Relaxed structures: Cu2HgSiS2Te2

In Cu2HgSiS2Te2, one Cu atom in 8 was replaced by Zn, Ag or Pb. All runs used one cell of 32 atoms, in which the atoms and the lattice relaxed.

Cu2HgSiS2Te2 (C2), relaxed in r2SCAN:
{"group": "C2", "cell": {"a": 12.305, "b": 5.821, "c": 5.802, "beta": 116.06}, "sites": [["Cu", "4c", 0.2499, 0.9959, 0.3035], ["Hg", "2a", 0, 0.498, 0], ["S", "4c", 0.126, 0.2338, 0.4026], ["Si", "2b", 0, 0.0447, 0.5], ["Te", "4c", 0.1413, 0.7889, 0.8608]]}

Cu2HgSiS2Te2 (C2), relaxed in PBEsol:
{"group": "C2", "cell": {"a": 12.198, "b": 5.758, "c": 5.756, "beta": 116.04}, "sites": [["Cu", "4c", 0.2497, 0.9947, 0.3047], ["Hg", "2a", 0, 0.496, 0], ["S", "4c", 0.1277, 0.2365, 0.4005], ["Si", "2b", 0, 0.0458, 0.5], ["Te", "4c", 0.143, 0.7879, 0.8631]]}

Cu2HgSiS2Te2 (C2), relaxed in r2SCAN+rVV10:
{"group": "C2", "cell": {"a": 12.242, "b": 5.795, "c": 5.77, "beta": 116.09}, "sites": [["Cu", "4c", 0.2498, 0.9954, 0.304], ["Hg", "2a", 0, 0.4977, 0], ["S", "4c", 0.1262, 0.2345, 0.4016], ["Si", "2b", 0, 0.0451, 0.5], ["Te", "4c", 0.1418, 0.7887, 0.8613]]}

Cu2HgSiS2Te2 (C2), relaxed in HSE06:
{"group": "C2", "cell": {"a": 12.407, "b": 5.818, "c": 5.806, "beta": 115.85}, "sites": [["Cu", "4c", 0.2499, 0.9947, 0.3041], ["Hg", "2a", 0, 0.5014, 0], ["S", "4c", 0.1221, 0.2335, 0.3979], ["Si", "2b", 0, 0.0433, 0.5], ["Te", "4c", 0.14, 0.7894, 0.8578]]}

Zn substituting for Cu in Cu2HgSiS2Te2 (C2), 1 in 8, relaxed in r2SCAN:
32
Lattice="-2.583 5.8995 5.2915 -2.5907 -5.9367 5.329 12.1369 0.0083 -0.1382" pbc="T T T"
Zn 2.287 0.002 1.501
S 6.571 -1.6 2.099
S 0.469 1.399 2.143
Si 10.83 0.237 2.519
Si 4.771 -2.697 2.577
S 9.061 1.371 3.013
S 2.994 -1.565 3.137
Cu 1.197 -2.95 3.644
Cu 7.311 -0.03 3.615
Cu 1.27 2.922 3.682
Te 5.537 -4.187 4.476
Te 5.563 1.703 4.461
Te -0.565 4.611 4.471
Te -0.513 -1.237 4.552
Hg 9.519 -2.968 5.116
Hg 9.498 2.85 5.211
Hg 3.578 5.795 5.25
Hg 3.543 0.003 5.427
Te 7.451 -1.244 5.941
Te 7.461 4.681 5.902
Te 1.48 -4.179 5.966
Te 1.374 1.72 5.993
Cu 5.746 -3.014 6.808
Cu 5.75 2.92 6.774
Cu -0.325 -0.044 6.878
S 3.976 -1.645 7.43
S -2.092 1.336 7.467
Si 8.238 0.265 7.814
Si 2.174 -2.725 7.935
S 6.447 1.359 8.314
S 0.391 -1.606 8.401
Cu 4.691 -0.032 8.918

Zn substituting for Cu in Cu2HgSiS2Te2 (C2), 1 in 8, relaxed in PBEsol:
32
Lattice="-2.5515 5.8255 5.2409 -2.554 -5.8434 5.2595 12.0818 0.0028 -0.0854" pbc="T T T"
Zn 2.278 0 1.508
S 6.581 -1.557 2.094
S 0.49 1.407 2.119
Si 10.787 0.234 2.545
Si 4.778 -2.664 2.575
S 9.006 1.371 3.04
S 2.978 -1.541 3.138
Cu 1.209 -2.906 3.605
Cu 7.302 -0.034 3.603
Cu 1.288 2.874 3.648
Te -0.518 4.543 4.445
Te 5.557 -4.135 4.478
Te -0.478 -1.215 4.531
Te 5.579 1.677 4.471
Hg 9.501 -2.94 5.106
Hg 9.469 2.821 5.194
Hg 3.56 5.712 5.21
Hg 3.52 -0.011 5.329
Te 1.499 -4.108 5.897
Te 7.434 -1.227 5.903
Te 1.385 1.693 5.94
Te 7.427 4.614 5.88
Cu 5.738 -2.962 6.778
Cu -0.308 -0.034 6.831
Cu 5.74 2.876 6.761
S 4.016 -1.583 7.352
S -2.028 1.354 7.377
Si 8.237 0.273 7.774
Si 2.209 -2.67 7.87
S 0.407 -1.557 8.334
S 6.429 1.357 8.284
Cu 4.713 -0.033 8.845

Zn substituting for Cu in Cu2HgSiS2Te2 (C2), 1 in 8, relaxed in r2SCAN+rVV10:
32
Lattice="-2.5718 5.8732 5.2613 -2.5797 -5.9156 5.3044 12.0606 0.0086 -0.1492" pbc="T T T"
Zn 2.271 0 1.491
S 6.534 -1.591 2.078
S 0.468 1.397 2.124
Si 10.758 0.236 2.495
Si 4.739 -2.685 2.561
S 8.995 1.372 2.991
S 2.97 -1.551 3.127
Cu 1.19 -2.937 3.621
Cu 7.267 -0.032 3.586
Cu 1.262 2.907 3.655
Te 5.499 -4.177 4.45
Te 5.525 1.689 4.431
Te -0.565 4.586 4.446
Te -0.514 -1.237 4.532
Hg 9.455 -2.966 5.085
Hg 9.432 2.833 5.173
Hg 3.55 5.764 5.216
Hg 3.512 -0.004 5.394
Te 1.464 -4.167 5.925
Te 7.395 -1.244 5.896
Te 7.403 4.658 5.855
Te 1.354 1.71 5.953
Cu 5.706 2.901 6.729
Cu 5.702 -3.007 6.765
Cu -0.331 -0.049 6.841
S 3.95 -1.64 7.38
S -2.08 1.332 7.423
Si 8.179 0.263 7.762
Si 2.153 -2.718 7.889
S 6.391 1.354 8.264
S 0.376 -1.597 8.357
Cu 4.655 -0.039 8.86

Zn substituting for Cu in Cu2HgSiS2Te2 (C2), 1 in 8, relaxed in HSE06:
32
Lattice="-2.5934 5.9245 5.3141 -2.6017 -5.9356 5.3221 12.2252 0.0086 -0.1198" pbc="T T T"
Zn 2.305 0.007 1.52
S 6.586 -1.594 2.079
S 0.457 1.404 2.107
Si 4.813 -2.7 2.582
Si -1.294 0.231 2.662
S 9.174 1.369 3.073
S 3.047 -1.566 3.158
Cu 1.209 -2.977 3.646
Cu 7.365 -0.032 3.632
Cu 1.285 2.907 3.701
Te 5.584 -4.174 4.477
Te 5.611 1.721 4.479
Te -0.545 4.637 4.499
Te -0.484 -1.223 4.552
Hg 9.57 -2.877 5.078
Hg 9.55 2.919 5.206
Hg 3.623 5.841 5.262
Hg 3.573 0.029 5.407
Te 1.515 -4.184 6
Te 7.501 -1.23 5.995
Te 1.414 1.727 6.041
Te 7.52 4.704 5.967
Cu 5.782 -3.02 6.842
Cu 5.791 2.926 6.819
Cu -0.321 -0.032 6.909
S 3.977 -1.622 7.415
S -2.132 1.362 7.443
Si 8.316 0.279 7.851
Si 2.203 -2.716 7.951
S 6.543 1.374 8.39
S 0.438 -1.603 8.45
Cu 4.73 -0.022 8.948

Ag substituting for Cu in Cu2HgSiS2Te2 (C2), 1 in 8, relaxed in r2SCAN:
32
Lattice="-2.5869 5.8486 5.219 -2.5507 -5.8448 5.2325 12.3946 -0.0384 0.0302" pbc="T T T"
Hg 6.197 -0.016 0.035
Ag 2.239 -0.082 1.708
S 6.733 -1.606 2.115
S 0.344 1.521 2.113
Si 11.057 0.259 2.649
Si 4.971 -2.744 2.666
S 9.236 1.316 3.156
S 3.208 -1.716 3.322
Cu 1.297 -2.992 3.632
Cu 7.457 -0.067 3.648
Cu 1.34 2.925 3.65
Te -0.487 4.593 4.398
Te 5.807 -4.239 4.53
Te -0.44 -1.22 4.468
Te 5.723 1.676 4.498
Hg 9.803 -2.892 5.168
Hg 9.817 2.891 5.231
Hg 3.651 -0.001 5.32
Te 1.578 -4.122 5.959
Te 7.681 -1.257 5.95
Te 1.523 1.69 5.954
Te 7.718 4.572 5.988
Cu 5.957 -2.995 6.833
Cu -0.236 -0.032 6.794
Cu 5.944 2.869 6.82
S -2.039 1.357 7.292
S 4.195 -1.583 7.371
Si 8.541 0.23 7.819
Si 2.369 -2.655 7.856
S 0.563 -1.547 8.346
S 6.744 1.33 8.348
Cu 4.991 -0.071 8.906

Ag substituting for Cu in Cu2HgSiS2Te2 (C2), 1 in 8, relaxed in PBEsol:
32
Lattice="-2.5625 5.7827 5.1808 -2.5325 -5.7799 5.1924 12.2776 -0.0318 0.023" pbc="T T T"
Hg 6.139 -0.019 0.022
Ag 2.22 -0.094 1.682
S 6.691 -1.563 2.077
S 0.38 1.507 2.085
Si 4.917 -2.698 2.637
Si 10.956 0.262 2.623
S 9.127 1.323 3.135
S 3.142 -1.672 3.304
Cu 1.287 -2.962 3.6
Cu 7.393 -0.067 3.607
Cu 1.332 2.881 3.612
Te -0.424 -1.217 4.45
Te -0.47 4.532 4.377
Te 5.762 -4.187 4.5
Te 5.686 1.657 4.474
Hg 9.708 -2.869 5.136
Hg 9.723 2.847 5.189
Hg 3.613 -0.002 5.278
Te 1.538 -4.083 5.904
Te 7.588 -1.242 5.889
Te 1.485 1.669 5.895
Te 7.629 4.518 5.926
Cu -0.245 -0.04 6.749
Cu 5.89 -2.964 6.78
Cu 5.876 2.835 6.773
S -1.994 1.355 7.229
S 4.178 -1.547 7.301
Si 2.34 -2.615 7.794
Si 8.454 0.242 7.755
S 0.522 -1.512 8.293
S 6.647 1.34 8.294
Cu 4.945 -0.073 8.83

Ag substituting for Cu in Cu2HgSiS2Te2 (C2), 1 in 8, relaxed in r2SCAN+rVV10:
32
Lattice="-2.5754 5.8216 5.187 -2.5374 -5.8173 5.2009 12.3302 -0.0404 0.0278" pbc="T T T"
Hg 6.158 -0.005 0.035
Ag 2.211 -0.1 1.726
S 6.703 -1.593 2.091
S 0.345 1.526 2.088
Si 4.949 -2.731 2.648
Si 11.001 0.26 2.628
S 9.183 1.31 3.14
S 3.19 -1.714 3.322
Cu 1.29 -2.987 3.608
Cu 7.415 -0.069 3.621
Cu 1.335 2.914 3.619
Te -0.428 -1.214 4.44
Te -0.478 4.578 4.38
Te 5.787 -4.228 4.499
Te 5.695 1.667 4.472
Hg 9.753 -2.874 5.125
Hg 9.771 2.874 5.192
Hg 3.63 0.003 5.295
Te 1.547 -4.112 5.928
Te 7.635 -1.255 5.909
Te 1.507 1.686 5.91
Te 7.677 4.544 5.947
Cu 5.925 -2.992 6.788
Cu -0.237 -0.034 6.753
Cu 5.908 2.852 6.781
S -2.023 1.353 7.237
S 4.179 -1.58 7.317
Si 2.353 -2.64 7.806
Si 8.497 0.229 7.768
S 0.556 -1.529 8.301
S 6.702 1.326 8.298
Cu 4.971 -0.083 8.846

Ag substituting for Cu in Cu2HgSiS2Te2 (C2), 1 in 8, relaxed in HSE06:
32
Lattice="-2.581 5.8413 5.2217 -2.5524 -5.8385 5.2327 12.5022 -0.0299 0.0881" pbc="T T T"
Hg 6.266 -0.006 0.056
Ag 2.294 -0.071 1.675
S 6.763 -1.597 2.13
S 0.35 1.491 2.103
Si 5.016 -2.735 2.694
Si 11.169 0.251 2.708
S 9.37 1.32 3.23
S 3.265 -1.687 3.337
Cu 1.316 -2.974 3.639
Cu 7.54 -0.062 3.689
Cu 1.377 2.902 3.674
Te -0.487 4.575 4.393
Te -0.449 -1.216 4.472
Te 5.784 1.681 4.529
Te 5.86 -4.211 4.557
Hg 9.909 -2.88 5.257
Hg 3.709 0.003 5.336
Hg 9.916 2.902 5.293
Te 1.647 -4.109 5.986
Te 7.786 -1.242 6.017
Te 1.582 1.684 6.001
Te 7.822 4.58 6.052
Cu -0.212 -0.034 6.82
Cu 6.038 -2.983 6.885
Cu 6.028 2.869 6.87
S -2.064 1.355 7.285
S 4.225 -1.57 7.392
Si 2.427 -2.66 7.89
Si 8.646 0.228 7.884
S 0.64 -1.551 8.397
S 6.876 1.341 8.432
Cu 5.073 -0.061 8.953

Pb substituting for Cu in Cu2HgSiS2Te2 (C2), 1 in 8, relaxed in r2SCAN:
32
Lattice="-2.6938 6.0314 5.2677 -2.5157 -5.9581 5.2727 12.3524 -0.1943 -0.0773" pbc="T T T"
Pb 2.038 0.077 1.998
S -0.032 1.968 2.042
S 6.774 -1.775 2.107
Si 10.956 0.257 2.554
Si 5.086 -3.002 2.665
S 9.092 1.202 3.119
S 3.361 -2.03 3.426
Cu 1.283 -3.088 3.606
Cu 7.331 -0.173 3.649
Cu 1.224 2.984 3.702
Te -0.363 -1.135 4.406
Te 5.915 -4.494 4.529
Te 5.623 1.646 4.471
Te -0.567 4.753 4.476
Hg 9.56 -2.79 4.573
Hg 9.676 2.801 5.18
Hg 3.557 5.837 5.241
Hg 3.599 -0.121 5.367
Te 1.667 -4.231 5.908
Te 7.581 -1.371 5.956
Te 1.502 1.667 5.969
Te 7.643 4.613 5.975
Cu 5.908 -3.179 6.835
Cu -0.271 -0.054 6.821
Cu 5.879 2.887 6.793
S -2.065 1.374 7.341
S 4.152 -1.732 7.388
Si 2.309 -2.77 7.888
Si -3.882 0.315 7.853
S 6.654 1.192 8.241
S 0.504 -1.641 8.332
Cu 4.919 -0.2 8.92

Pb substituting for Cu in Cu2HgSiS2Te2 (C2), 1 in 8, relaxed in PBEsol:
32
Lattice="-2.661 5.9486 5.1983 -2.493 -5.8797 5.203 12.2702 -0.1824 -0.0518" pbc="T T T"
S -0.051 2.012 1.977
S 6.756 -1.731 2.078
Pb 1.99 0.124 2.086
Si 10.886 0.277 2.529
Si 5.059 -2.97 2.627
S 9.017 1.216 3.119
S 3.316 -2.022 3.4
Cu 1.273 -3.056 3.558
Cu 7.297 -0.168 3.613
Cu 1.216 2.928 3.633
Te -0.329 -1.121 4.36
Te 5.621 1.628 4.448
Te 5.887 -4.447 4.501
Hg 9.527 -2.724 4.521
Te -0.509 4.702 4.472
Hg 3.592 -0.138 5.246
Hg -2.609 2.967 5.183
Hg 3.537 5.752 5.186
Te 1.64 -4.2 5.832
Te 7.521 -1.363 5.888
Te 1.504 1.616 5.865
Te 7.6 4.532 5.908
Cu 5.864 -3.139 6.77
Cu -0.261 -0.056 6.752
Cu 5.854 2.84 6.756
S -2.008 1.363 7.224
S 4.162 -1.686 7.276
Si 2.31 -2.724 7.79
Si -3.829 0.298 7.759
S 0.484 -1.604 8.246
S 6.604 1.181 8.173
Cu 4.912 -0.209 8.813

Pb substituting for Cu in Cu2HgSiS2Te2 (C2), 1 in 8, relaxed in r2SCAN+rVV10:
32
Lattice="-2.6832 6.0088 5.2199 -2.506 -5.9372 5.2265 12.286 -0.1936 -0.0856" pbc="T T T"
Pb 2.027 0.115 2.035
S -0.049 1.983 1.984
S 6.742 -1.767 2.072
Si 10.896 0.263 2.51
Si 5.059 -2.995 2.627
S 9.036 1.194 3.093
S 3.338 -2.029 3.391
Cu 1.267 -3.069 3.554
Cu 7.282 -0.175 3.61
Cu 1.203 2.968 3.649
Te -0.351 -1.131 4.364
Te 5.592 1.635 4.434
Te 5.884 -4.489 4.481
Hg 9.501 -2.745 4.493
Te -0.546 4.743 4.472
Hg 9.634 2.797 5.118
Hg 3.53 5.82 5.195
Hg 3.575 -0.13 5.313
Te 1.646 -4.218 5.841
Te 7.524 -1.373 5.902
Te 1.484 1.652 5.896
Te 7.595 4.581 5.913
Cu 5.846 2.866 6.747
Cu 5.866 -3.181 6.77
Cu -0.278 -0.06 6.765
S 4.132 -1.732 7.31
S -2.053 1.364 7.263
Si 2.29 -2.761 7.813
Si -3.859 0.306 7.797
S 6.613 1.178 8.178
S 0.489 -1.634 8.262
Cu 4.892 -0.211 8.833

Pb substituting for Cu in Cu2HgSiS2Te2 (C2), 1 in 8, relaxed in HSE06:
32
Lattice="-2.6948 6.013 5.2771 -2.5065 -5.9605 5.3109 12.4394 -0.203 -0.0246" pbc="T T T"
Pb 2.054 -0.032 1.921
S 6.803 -1.803 2.133
S 0.023 1.894 2.07
Si 11.028 0.218 2.599
Si 5.117 -3.005 2.722
S 9.203 1.198 3.165
S 3.418 -2.004 3.499
Cu 1.298 -3.07 3.654
Cu 7.41 -0.192 3.676
Cu 1.286 2.969 3.75
Te -0.418 -1.14 4.418
Te -0.591 4.73 4.41
Te 5.688 1.637 4.485
Te 5.965 -4.488 4.567
Hg 9.697 -2.886 4.859
Hg 9.728 2.772 5.238
Hg 3.636 5.83 5.328
Hg 3.682 -0.079 5.46
Te 1.688 -4.256 5.98
Te 7.662 -1.359 6.017
Te 1.532 1.659 6.034
Te 7.719 4.604 6.03
Cu 5.948 2.846 6.828
Cu 5.981 -3.187 6.894
Cu -0.249 -0.072 6.867
S 4.171 -1.746 7.431
S -2.081 1.38 7.36
Si 8.558 0.125 7.849
Si 2.348 -2.795 7.949
S 0.585 -1.648 8.418
S 6.768 1.22 8.361
Cu 4.999 -0.215 8.988
